Relaxed structures: Al3BN4

In Al3BN4, every Al atom was replaced by Sc or In. Each began in the structure of Al3BN4, and the atoms and the lattice relaxed within its symmetry.

Al3BN4 (Cmc21), relaxed in PBE+D3(BJ) (VASP):
{"group": "Cmc2_1", "cell": {"a": 5.992, "b": 10.347, "c": 4.723}, "sites": [["Al", "4a", 0, 0.0835, 0.0007], ["Al", "8b", 0.2425, 0.3363, 0.0038], ["B", "4a", 0, 0.4215, 0.5007], ["N", "4a", 0, 0.0847, 0.6091], ["N", "4a", 0, 0.4347, 0.155], ["N", "8b", 0.2224, 0.3412, 0.6034]]}

Al3BN4 (Cmc21), relaxed in LDA (SIESTA):
{"group": "Cmc2_1", "cell": {"a": 5.953, "b": 10.277, "c": 4.698}, "sites": [["Al", "4a", 0, 0.0835, 0.0009], ["Al", "8b", 0.2426, 0.3363, 0.0035], ["B", "4a", 0, 0.4216, 0.5006], ["N", "4a", 0, 0.0847, 0.6099], ["N", "4a", 0, 0.4345, 0.1543], ["N", "8b", 0.2227, 0.3411, 0.6037]]}

Sc3BN4 (Cmc21), unstable to distortion according to a learned potential, relaxed in PBE (our DFT code):
{"group": "Cmc2_1", "cell": {"a": 7.006, "b": 11.792, "c": 4.489}, "sites": [["B", "4a", 0, 0.4342, 0.4882], ["N", "4a", 0, 0.0865, 0.5548], ["N", "4a", 0, 0.4532, 0.1576], ["N", "8b", 0.2117, 0.3441, 0.5614], ["Sc", "4a", 0, 0.0871, 0.0533], ["Sc", "8b", 0.232, 0.341, 0.0516]]}

Sc3BN4 (Cmc21), unstable to distortion according to a learned potential, relaxed in r2SCAN (our DFT code):
{"group": "Cmc2_1", "cell": {"a": 6.988, "b": 11.766, "c": 4.47}, "sites": [["B", "4a", 0, 0.435, 0.4867], ["N", "4a", 0, 0.0865, 0.5553], ["N", "4a", 0, 0.4532, 0.1564], ["N", "8b", 0.2126, 0.3438, 0.5609], ["Sc", "4a", 0, 0.087, 0.0542], ["Sc", "8b", 0.2322, 0.3409, 0.0528]]}

Sc3BN4 (Cmc21), unstable to distortion according to a learned potential, relaxed in LDA (SIESTA):
{"group": "Cmc2_1", "cell": {"a": 6.884, "b": 11.541, "c": 4.428}, "sites": [["B", "4a", 0, 0.4301, 0.4933], ["N", "4a", 0, 0.0865, 0.5536], ["N", "4a", 0, 0.4525, 0.1576], ["N", "8b", 0.2092, 0.3444, 0.5623], ["Sc", "4a", 0, 0.0881, 0.0514], ["Sc", "8b", 0.2303, 0.3416, 0.0497]]}

In3BN4 (Cmc21), relaxed in PBE+D3(BJ) (VASP):
{"group": "Cmc2_1", "cell": {"a": 6.746, "b": 11.55, "c": 5.104}, "sites": [["B", "4a", 0, 0.4257, 0.506], ["In", "4a", 0, 0.087, 0.0128], ["In", "8b", 0.2279, 0.3375, 0.0082], ["N", "4a", 0, 0.089, 0.5935], ["N", "4a", 0, 0.4523, 0.1824], ["N", "8b", 0.1954, 0.3496, 0.5845]]}

In3BN4 (Cmc21), relaxed in LDA (SIESTA):
{"group": "Cmc2_1", "cell": {"a": 6.69, "b": 11.451, "c": 5.08}, "sites": [["B", "4a", 0, 0.4258, 0.5052], ["In", "4a", 0, 0.0869, 0.0132], ["In", "8b", 0.2279, 0.3373, 0.0072], ["N", "4a", 0, 0.0892, 0.5947], ["N", "4a", 0, 0.4519, 0.1818], ["N", "8b", 0.1962, 0.3493, 0.5853]]}
